Relaxed structures: Ga3N2As

Biaxial strain was applied to Ga3N2As in the (10-10) plane. Positive strain is tensile. Indices refer to the conventional cell of the ordered crystal (P3m1). The atoms and the rest of the lattice relaxed, so that the only stress is the imposed one.

Ga3N2As (P3m1), relaxed in r2SCAN+rVV10+SOC:
{"group": "P3m1", "cell": {"a": 3.429, "c": 17.125}, "sites": [["As", "1a", 0, 0, 0.9749], ["As", "1c", "2/3", "1/3", 0.7683], ["Ga", "1a", 0, 0, 0.1885], ["Ga", "1a", 0, 0, 0.4796], ["Ga", "1a", 0, 0, 0.8359], ["Ga", "1c", "2/3", "1/3", 0.0429], ["Ga", "1c", "2/3", "1/3", 0.3343], ["Ga", "1c", "2/3", "1/3", 0.6248], ["N", "1a", 0, 0, 0.3023], ["N", "1a", 0, 0, 0.5941], ["N", "1c", "2/3", "1/3", 0.1561], ["N", "1c", "2/3", "1/3", 0.4484]]}

Ga3N2As (P3m1), relaxed in HSEsol:
{"group": "P3m1", "cell": {"a": 3.409, "c": 17.048}, "sites": [["As", "1a", 0, 0, 0.975], ["As", "1c", "2/3", "1/3", 0.7678], ["Ga", "1a", 0, 0, 0.1888], ["Ga", "1a", 0, 0, 0.4792], ["Ga", "1a", 0, 0, 0.8361], ["Ga", "1c", "2/3", "1/3", 0.0436], ["Ga", "1c", "2/3", "1/3", 0.3342], ["Ga", "1c", "2/3", "1/3", 0.6243], ["N", "1a", 0, 0, 0.3026], ["N", "1a", 0, 0, 0.5935], ["N", "1c", "2/3", "1/3", 0.1567], ["N", "1c", "2/3", "1/3", 0.4482]]}

Ga3N2As (P3m1), -2% biaxial strain in the (10-10) plane, relaxed in r2SCAN:
{"group": "Cm", "cell": {"a": 6.045, "b": 3.372, "c": 16.817, "beta": 90.05}, "sites": [["As", "2a", 0.1744, 0.5, 0.2318], ["As", "2a", 0.4975, 0.5, 0.0251], ["Ga", "2a", 0.0012, 0, 0.1647], ["Ga", "2a", 0.1639, 0.5, 0.3757], ["Ga", "2a", 0.1658, 0.5, 0.6661], ["Ga", "2a", 0.1702, 0.5, 0.9575], ["Ga", "2a", 0.4989, 0.5, 0.5209], ["Ga", "2a", 0.4994, 0.5, 0.8119], ["N", "2a", 0.1679, 0.5, 0.5509], ["N", "2a", 0.1681, 0.5, 0.8431], ["N", "2a", 0.4958, 0.5, 0.4054], ["N", "2a", 0.497, 0.5, 0.6968]]}

Ga3N2As (P3m1), -2% biaxial strain in the (10-10) plane, relaxed in PBEsol:
{"group": "Cm", "cell": {"a": 6.025, "b": 3.347, "c": 16.989, "beta": 90.05}, "sites": [["As", "2a", 0.177, 0.5, 0.2333], ["As", "2a", 0.4965, 0.5, 0.0253], ["Ga", "2a", 0.0023, 0, 0.1641], ["Ga", "2a", 0.1638, 0.5, 0.377], ["Ga", "2a", 0.1655, 0.5, 0.6658], ["Ga", "2a", 0.1707, 0.5, 0.9557], ["Ga", "2a", 0.4984, 0.5, 0.5211], ["Ga", "2a", 0.4986, 0.5, 0.811], ["N", "2a", 0.168, 0.5, 0.5512], ["N", "2a", 0.168, 0.5, 0.8425], ["N", "2a", 0.4949, 0.5, 0.4061], ["N", "2a", 0.4962, 0.5, 0.6968]]}

Ga3N2As (P3m1), -2% biaxial strain in the (10-10) plane, relaxed in r2SCAN+rVV10+SOC:
{"group": "Cm", "cell": {"a": 6.027, "b": 3.361, "c": 16.783, "beta": 90.06}, "sites": [["As", "2a", 0.1749, 0.5, 0.2322], ["As", "2a", 0.4976, 0.5, 0.0252], ["Ga", "2a", 0.0016, 0, 0.1646], ["Ga", "2a", 0.1638, 0.5, 0.3759], ["Ga", "2a", 0.1658, 0.5, 0.6662], ["Ga", "2a", 0.1704, 0.5, 0.9573], ["Ga", "2a", 0.4986, 0.5, 0.521], ["Ga", "2a", 0.4992, 0.5, 0.8118], ["N", "2a", 0.1679, 0.5, 0.5508], ["N", "2a", 0.1681, 0.5, 0.8429], ["N", "2a", 0.4954, 0.5, 0.4054], ["N", "2a", 0.4968, 0.5, 0.6967]]}

Ga3N2As (P3m1), -2% biaxial strain in the (10-10) plane, relaxed in HSE06:
{"group": "Cm", "cell": {"a": 6.04, "b": 3.37, "c": 16.832, "beta": 90.06}, "sites": [["As", "2a", 0.175, 0.5, 0.2324], ["As", "2a", 0.4974, 0.5, 0.0249], ["Ga", "2a", 0.002, 0, 0.1647], ["Ga", "2a", 0.1637, 0.5, 0.3763], ["Ga", "2a", 0.1657, 0.5, 0.6662], ["Ga", "2a", 0.17, 0.5, 0.9567], ["Ga", "2a", 0.4987, 0.5, 0.5213], ["Ga", "2a", 0.4993, 0.5, 0.8115], ["N", "2a", 0.1677, 0.5, 0.5511], ["N", "2a", 0.168, 0.5, 0.8424], ["N", "2a", 0.4956, 0.5, 0.406], ["N", "2a", 0.497, 0.5, 0.6966]]}

Ga3N2As (P3m1), -2% biaxial strain in the (10-10) plane, relaxed in HSEsol:
{"group": "Cm", "cell": {"a": 5.988, "b": 3.34, "c": 16.71, "beta": 90.06}, "sites": [["As", "2a", 0.1756, 0.5, 0.2327], ["As", "2a", 0.4975, 0.5, 0.025], ["Ga", "2a", 0.0024, 0, 0.1646], ["Ga", "2a", 0.1636, 0.5, 0.3764], ["Ga", "2a", 0.1657, 0.5, 0.6662], ["Ga", "2a", 0.1701, 0.5, 0.9566], ["Ga", "2a", 0.4984, 0.5, 0.5214], ["Ga", "2a", 0.499, 0.5, 0.8115], ["N", "2a", 0.1677, 0.5, 0.551], ["N", "2a", 0.168, 0.5, 0.8422], ["N", "2a", 0.4952, 0.5, 0.4059], ["N", "2a", 0.4967, 0.5, 0.6964]]}

Ga3N2As (P3m1), -1% biaxial strain in the (10-10) plane, relaxed in r2SCAN:
{"group": "Cm", "cell": {"a": 6.002, "b": 3.407, "c": 16.988, "beta": 90.02}, "sites": [["As", "2a", 0.1705, 0.5, 0.2316], ["As", "2a", 0.4986, 0.5, 0.0251], ["Ga", "2a", 0.0005, 0, 0.1644], ["Ga", "2a", 0.1654, 0.5, 0.3752], ["Ga", "2a", 0.1662, 0.5, 0.6659], ["Ga", "2a", 0.1684, 0.5, 0.9575], ["Ga", "2a", 0.4995, 0.5, 0.5206], ["Ga", "2a", 0.4997, 0.5, 0.8117], ["N", "2a", 0.1673, 0.5, 0.5513], ["N", "2a", 0.1674, 0.5, 0.8437], ["N", "2a", 0.498, 0.5, 0.4056], ["N", "2a", 0.4986, 0.5, 0.6974]]}

Ga3N2As (P3m1), -1% biaxial strain in the (10-10) plane, relaxed in PBEsol:
{"group": "Cm", "cell": {"a": 5.975, "b": 3.381, "c": 17.163, "beta": 90.03}, "sites": [["As", "2a", 0.1716, 0.5, 0.2333], ["As", "2a", 0.4983, 0.5, 0.0251], ["Ga", "2a", 0.0004, 0, 0.1638], ["Ga", "2a", 0.1653, 0.5, 0.377], ["Ga", "2a", 0.1661, 0.5, 0.6656], ["Ga", "2a", 0.1692, 0.5, 0.9552], ["Ga", "2a", 0.4993, 0.5, 0.521], ["Ga", "2a", 0.4994, 0.5, 0.8107], ["N", "2a", 0.1674, 0.5, 0.5517], ["N", "2a", 0.1675, 0.5, 0.8428], ["N", "2a", 0.4975, 0.5, 0.4066], ["N", "2a", 0.4981, 0.5, 0.6972]]}

Ga3N2As (P3m1), -1% biaxial strain in the (10-10) plane, relaxed in r2SCAN+rVV10+SOC:
{"group": "Cm", "cell": {"a": 5.983, "b": 3.395, "c": 16.954, "beta": 90.03}, "sites": [["As", "2a", 0.1707, 0.5, 0.2319], ["As", "2a", 0.4987, 0.5, 0.0252], ["Ga", "2a", 0.0006, 0, 0.1644], ["Ga", "2a", 0.1653, 0.5, 0.3754], ["Ga", "2a", 0.1662, 0.5, 0.6659], ["Ga", "2a", 0.1685, 0.5, 0.9573], ["Ga", "2a", 0.4994, 0.5, 0.5206], ["Ga", "2a", 0.4997, 0.5, 0.8117], ["N", "2a", 0.1673, 0.5, 0.5512], ["N", "2a", 0.1674, 0.5, 0.8435], ["N", "2a", 0.4978, 0.5, 0.4056], ["N", "2a", 0.4984, 0.5, 0.6973]]}

Ga3N2As (P3m1), -1% biaxial strain in the (10-10) plane, relaxed in HSE06:
{"group": "Cm", "cell": {"a": 5.996, "b": 3.405, "c": 17.004, "beta": 90.03}, "sites": [["As", "2a", 0.1705, 0.5, 0.2322], ["As", "2a", 0.4988, 0.5, 0.0249], ["Ga", "2a", 0.0007, 0, 0.1643], ["Ga", "2a", 0.1652, 0.5, 0.3759], ["Ga", "2a", 0.1662, 0.5, 0.666], ["Ga", "2a", 0.1683, 0.5, 0.9567], ["Ga", "2a", 0.4995, 0.5, 0.521], ["Ga", "2a", 0.4998, 0.5, 0.8114], ["N", "2a", 0.1672, 0.5, 0.5515], ["N", "2a", 0.1674, 0.5, 0.843], ["N", "2a", 0.4979, 0.5, 0.4062], ["N", "2a", 0.4986, 0.5, 0.6971]]}

Ga3N2As (P3m1), -1% biaxial strain in the (10-10) plane, relaxed in HSEsol:
{"group": "Cm", "cell": {"a": 5.944, "b": 3.374, "c": 16.88, "beta": 90.03}, "sites": [["As", "2a", 0.1708, 0.5, 0.2325], ["As", "2a", 0.4988, 0.5, 0.025], ["Ga", "2a", 0.0009, 0, 0.1642], ["Ga", "2a", 0.1652, 0.5, 0.376], ["Ga", "2a", 0.1662, 0.5, 0.666], ["Ga", "2a", 0.1684, 0.5, 0.9566], ["Ga", "2a", 0.4993, 0.5, 0.5211], ["Ga", "2a", 0.4997, 0.5, 0.8114], ["N", "2a", 0.1672, 0.5, 0.5514], ["N", "2a", 0.1674, 0.5, 0.8428], ["N", "2a", 0.4977, 0.5, 0.4062], ["N", "2a", 0.4984, 0.5, 0.6969]]}

Ga3N2As (P3m1), +1% biaxial strain in the (10-10) plane, relaxed in r2SCAN:
{"group": "Cm", "cell": {"a": 5.919, "b": 3.475, "c": 17.331, "beta": 90.03}, "sites": [["As", "2a", 0.3365, 0, 0.2313], ["As", "2a", 0.4985, 0.5, 0.0247], ["Ga", "2a", 0, 0, 0.8112], ["Ga", "2a", 0.3323, 0, 0.3753], ["Ga", "2a", 0.3329, 0, 0.6655], ["Ga", "2a", 0.335, 0, 0.9568], ["Ga", "2a", 0.4997, 0.5, 0.5203], ["Ga", "2a", 0.4999, 0.5, 0.1639], ["N", "2a", 0.334, 0, 0.5521], ["N", "2a", 0.3342, 0, 0.8444], ["N", "2a", 0.4982, 0.5, 0.4064], ["N", "2a", 0.4988, 0.5, 0.6982]]}

Ga3N2As (P3m1), +1% biaxial strain in the (10-10) plane, relaxed in PBEsol:
{"group": "Cm", "cell": {"a": 5.858, "b": 3.45, "c": 17.51, "beta": 90.0}, "sites": [["As", "2a", 0.3378, 0, 0.2339], ["As", "2a", 0.4972, 0.5, 0.0245], ["Ga", "2a", 0.3327, 0, 0.378], ["Ga", "2a", 0.333, 0, 0.6653], ["Ga", "2a", 0.3353, 0, 0.9534], ["Ga", "2a", 0.4995, 0.5, 0.8096], ["Ga", "2a", 0.4995, 0.5, 0.1631], ["Ga", "2a", 0.4997, 0.5, 0.5213], ["N", "2a", 0.3343, 0, 0.8425], ["N", "2a", 0.3345, 0, 0.5528], ["N", "2a", 0.4981, 0.5, 0.408], ["N", "2a", 0.4983, 0.5, 0.6976]]}

Ga3N2As (P3m1), +1% biaxial strain in the (10-10) plane, relaxed in r2SCAN+rVV10+SOC:
{"group": "Cm", "cell": {"a": 5.897, "b": 3.463, "c": 17.297, "beta": 90.02}, "sites": [["As", "2a", 0.0016, 0, 0.9751], ["As", "2a", 0.163, 0.5, 0.7684], ["Ga", "2a", 0.0001, 0, 0.1889], ["Ga", "2a", 0.0004, 0, 0.4796], ["Ga", "2a", 0.165, 0.5, 0.0434], ["Ga", "2a", 0.1671, 0.5, 0.3345], ["Ga", "2a", 0.1678, 0.5, 0.6246], ["Ga", "2a", 0.4999, 0.5, 0.8362], ["N", "2a", 0.0014, 0, 0.3019], ["N", "2a", 0.002, 0, 0.5936], ["N", "2a", 0.1658, 0.5, 0.1558], ["N", "2a", 0.166, 0.5, 0.448]]}

Ga3N2As (P3m1), +1% biaxial strain in the (10-10) plane, relaxed in HSE06:
{"group": "Cm", "cell": {"a": 5.918, "b": 3.473, "c": 17.348, "beta": 90.02}, "sites": [["As", "2a", 0.3369, 0, 0.2317], ["As", "2a", 0.4983, 0.5, 0.0245], ["Ga", "2a", 0.0003, 0, 0.1638], ["Ga", "2a", 0.3322, 0, 0.3757], ["Ga", "2a", 0.3329, 0, 0.6656], ["Ga", "2a", 0.3347, 0, 0.9562], ["Ga", "2a", 0.4997, 0.5, 0.5206], ["Ga", "2a", 0.5, 0.5, 0.8109], ["N", "2a", 0.3339, 0, 0.5523], ["N", "2a", 0.3341, 0, 0.8438], ["N", "2a", 0.4982, 0.5, 0.4069], ["N", "2a", 0.4987, 0.5, 0.698]]}

Ga3N2As (P3m1), +1% biaxial strain in the (10-10) plane, relaxed in HSEsol:
{"group": "Cm", "cell": {"a": 5.865, "b": 3.442, "c": 17.221, "beta": 90.02}, "sites": [["As", "2a", 0.3371, 0, 0.2321], ["As", "2a", 0.4984, 0.5, 0.0248], ["Ga", "2a", 0.0006, 0, 0.1637], ["Ga", "2a", 0.3322, 0, 0.3757], ["Ga", "2a", 0.3329, 0, 0.6656], ["Ga", "2a", 0.3348, 0, 0.9561], ["Ga", "2a", 0.4995, 0.5, 0.5206], ["Ga", "2a", 0.4998, 0.5, 0.8109], ["N", "2a", 0.3339, 0, 0.5522], ["N", "2a", 0.3341, 0, 0.8437], ["N", "2a", 0.4981, 0.5, 0.4068], ["N", "2a", 0.4986, 0.5, 0.6978]]}

Ga3N2As (P3m1), +2% biaxial strain in the (10-10) plane, relaxed in r2SCAN:
{"group": "Cm", "cell": {"a": 5.878, "b": 3.51, "c": 17.503, "beta": 90.04}, "sites": [["As", "2a", 0.0035, 0, 0.9757], ["As", "2a", 0.1603, 0.5, 0.7688], ["Ga", "2a", 0.0003, 0, 0.4796], ["Ga", "2a", 0.0005, 0, 0.8363], ["Ga", "2a", 0.1636, 0.5, 0.0439], ["Ga", "2a", 0.1675, 0.5, 0.3346], ["Ga", "2a", 0.1686, 0.5, 0.6242], ["Ga", "2a", 0.4998, 0.5, 0.1892], ["N", "2a", 0.0023, 0, 0.3015], ["N", "2a", 0.0033, 0, 0.5931], ["N", "2a", 0.165, 0.5, 0.1556], ["N", "2a", 0.1652, 0.5, 0.4474]]}

Ga3N2As (P3m1), +2% biaxial strain in the (10-10) plane, relaxed in PBEsol:
{"group": "Cm", "cell": {"a": 5.815, "b": 3.484, "c": 17.683, "beta": 90.01}, "sites": [["As", "2a", 0.3417, 0, 0.7662], ["As", "2a", 0.4943, 0.5, 0.9759], ["Ga", "2a", 0.3324, 0, 0.6217], ["Ga", "2a", 0.3327, 0, 0.3348], ["Ga", "2a", 0.336, 0, 0.0472], ["Ga", "2a", 0.4992, 0.5, 0.1907], ["Ga", "2a", 0.4997, 0.5, 0.4786], ["Ga", "2a", 0.4998, 0.5, 0.8373], ["N", "2a", 0.335, 0, 0.1575], ["N", "2a", 0.3355, 0, 0.4466], ["N", "2a", 0.4967, 0.5, 0.5913], ["N", "2a", 0.4969, 0.5, 0.3021]]}

Ga3N2As (P3m1), +2% biaxial strain in the (10-10) plane, relaxed in r2SCAN+rVV10+SOC:
{"group": "Cm", "cell": {"a": 5.854, "b": 3.498, "c": 17.468, "beta": 90.05}, "sites": [["As", "2a", 0.3402, 0, 0.2316], ["As", "2a", 0.4965, 0.5, 0.0245], ["Ga", "2a", 0.3314, 0, 0.3759], ["Ga", "2a", 0.3326, 0, 0.6654], ["Ga", "2a", 0.3367, 0, 0.9559], ["Ga", "2a", 0.4994, 0.5, 0.5205], ["Ga", "2a", 0.4996, 0.5, 0.1636], ["Ga", "2a", 0.4999, 0.5, 0.8107], ["N", "2a", 0.3348, 0, 0.5525], ["N", "2a", 0.3351, 0, 0.8442], ["N", "2a", 0.4963, 0.5, 0.4069], ["N", "2a", 0.4974, 0.5, 0.6983]]}

Ga3N2As (P3m1), +2% biaxial strain in the (10-10) plane, relaxed in HSE06:
{"group": "Cm", "cell": {"a": 5.886, "b": 3.508, "c": 17.52, "beta": 90.04}, "sites": [["As", "2a", 0.3399, 0, 0.2314], ["As", "2a", 0.4967, 0.5, 0.0242], ["Ga", "2a", 0.0001, 0, 0.8107], ["Ga", "2a", 0.0005, 0, 0.1636], ["Ga", "2a", 0.3313, 0, 0.3757], ["Ga", "2a", 0.3324, 0, 0.6654], ["Ga", "2a", 0.3358, 0, 0.9559], ["Ga", "2a", 0.4996, 0.5, 0.5205], ["N", "2a", 0.3345, 0, 0.5527], ["N", "2a", 0.3348, 0, 0.8441], ["N", "2a", 0.4968, 0.5, 0.4072], ["N", "2a", 0.4977, 0.5, 0.6984]]}

Ga3N2As (P3m1), +2% biaxial strain in the (10-10) plane, relaxed in HSEsol:
{"group": "Cm", "cell": {"a": 5.832, "b": 3.476, "c": 17.392, "beta": 90.04}, "sites": [["As", "2a", 0.3402, 0, 0.2317], ["As", "2a", 0.4969, 0.5, 0.0245], ["Ga", "2a", 0.0008, 0, 0.1635], ["Ga", "2a", 0.3313, 0, 0.3756], ["Ga", "2a", 0.3325, 0, 0.6654], ["Ga", "2a", 0.3359, 0, 0.9559], ["Ga", "2a", 0.4993, 0.5, 0.5205], ["Ga", "2a", 0.4998, 0.5, 0.8107], ["N", "2a", 0.3345, 0, 0.5526], ["N", "2a", 0.3348, 0, 0.844], ["N", "2a", 0.4965, 0.5, 0.4072], ["N", "2a", 0.4975, 0.5, 0.6983]]}

Ga3N2As (P3m1), +2% biaxial strain in the (10-10) plane, other dimensions held, relaxed in r2SCAN:
{"group": "Cm", "cell": {"a": 5.96, "b": 3.51, "c": 17.503, "beta": 90.0}, "sites": [["As", "2a", 0.3366, 0, 0.7693], ["As", "2a", 0.4979, 0.5, 0.976], ["Ga", "2a", 0.0001, 0, 0.4796], ["Ga", "2a", 0.0003, 0, 0.1891], ["Ga", "2a", 0.3323, 0, 0.6244], ["Ga", "2a", 0.3328, 0, 0.3345], ["Ga", "2a", 0.335, 0, 0.0435], ["Ga", "2a", 0.4994, 0.5, 0.8361], ["N", "2a", 0.3341, 0, 0.4475], ["N", "2a", 0.3342, 0, 0.1554], ["N", "2a", 0.4984, 0.5, 0.5931], ["N", "2a", 0.4989, 0.5, 0.3015]]}

Ga3N2As (P3m1), +2% biaxial strain in the (10-10) plane, other dimensions held, relaxed in PBEsol:
{"group": "Cm", "cell": {"a": 5.916, "b": 3.484, "c": 17.683, "beta": 90.0}, "sites": [["As", "2a", 0.3369, 0, 0.7672], ["As", "2a", 0.4972, 0.5, 0.9764], ["Ga", "2a", 0.0001, 0, 0.4785], ["Ga", "2a", 0.3328, 0, 0.6217], ["Ga", "2a", 0.333, 0, 0.3347], ["Ga", "2a", 0.3353, 0, 0.0466], ["Ga", "2a", 0.4988, 0.5, 0.837], ["Ga", "2a", 0.5, 0.5, 0.1904], ["N", "2a", 0.3343, 0, 0.1572], ["N", "2a", 0.3345, 0, 0.4467], ["N", "2a", 0.4985, 0.5, 0.5915], ["N", "2a", 0.4987, 0.5, 0.302]]}

Ga3N2As (P3m1), +2% biaxial strain in the (10-10) plane, other dimensions held, relaxed in r2SCAN+rVV10+SOC:
{"group": "Cm", "cell": {"a": 5.939, "b": 3.498, "c": 17.468, "beta": 90.0}, "sites": [["As", "2a", 0.337, 0, 0.769], ["As", "2a", 0.4977, 0.5, 0.9758], ["Ga", "2a", 0.0001, 0, 0.1891], ["Ga", "2a", 0.3323, 0, 0.6243], ["Ga", "2a", 0.3328, 0, 0.3345], ["Ga", "2a", 0.335, 0, 0.0436], ["Ga", "2a", 0.4997, 0.5, 0.8362], ["Ga", "2a", 0.5, 0.5, 0.4795], ["N", "2a", 0.3342, 0, 0.1556], ["N", "2a", 0.3342, 0, 0.4475], ["N", "2a", 0.4983, 0.5, 0.5932], ["N", "2a", 0.4987, 0.5, 0.3016]]}

Ga3N2As (P3m1), +2% biaxial strain in the (10-10) plane, other dimensions held, relaxed in HSE06:
{"group": "Cm", "cell": {"a": 5.957, "b": 3.508, "c": 17.52, "beta": 90.0}, "sites": [["As", "2a", 0.3372, 0, 0.7689], ["As", "2a", 0.4977, 0.5, 0.976], ["Ga", "2a", 0, 0, 0.4794], ["Ga", "2a", 0.0002, 0, 0.1893], ["Ga", "2a", 0.0002, 0, 0.8362], ["Ga", "2a", 0.3322, 0, 0.6241], ["Ga", "2a", 0.3327, 0, 0.3345], ["Ga", "2a", 0.3346, 0, 0.0439], ["N", "2a", 0.334, 0, 0.1559], ["N", "2a", 0.3341, 0, 0.4473], ["N", "2a", 0.4984, 0.5, 0.5927], ["N", "2a", 0.4987, 0.5, 0.3017]]}

Ga3N2As (P3m1), +2% biaxial strain in the (10-10) plane, other dimensions held, relaxed in HSEsol:
{"group": "Cm", "cell": {"a": 5.903, "b": 3.476, "c": 17.392, "beta": 90.0}, "sites": [["As", "2a", 0.3375, 0, 0.7686], ["As", "2a", 0.4977, 0.5, 0.9758], ["Ga", "2a", 0.0005, 0, 0.8363], ["Ga", "2a", 0.3323, 0, 0.6241], ["Ga", "2a", 0.3328, 0, 0.3345], ["Ga", "2a", 0.3346, 0, 0.044], ["Ga", "2a", 0.4999, 0.5, 0.4794], ["Ga", "2a", 0.4999, 0.5, 0.1892], ["N", "2a", 0.334, 0, 0.156], ["N", "2a", 0.3341, 0, 0.4474], ["N", "2a", 0.4982, 0.5, 0.5928], ["N", "2a", 0.4986, 0.5, 0.3018]]}
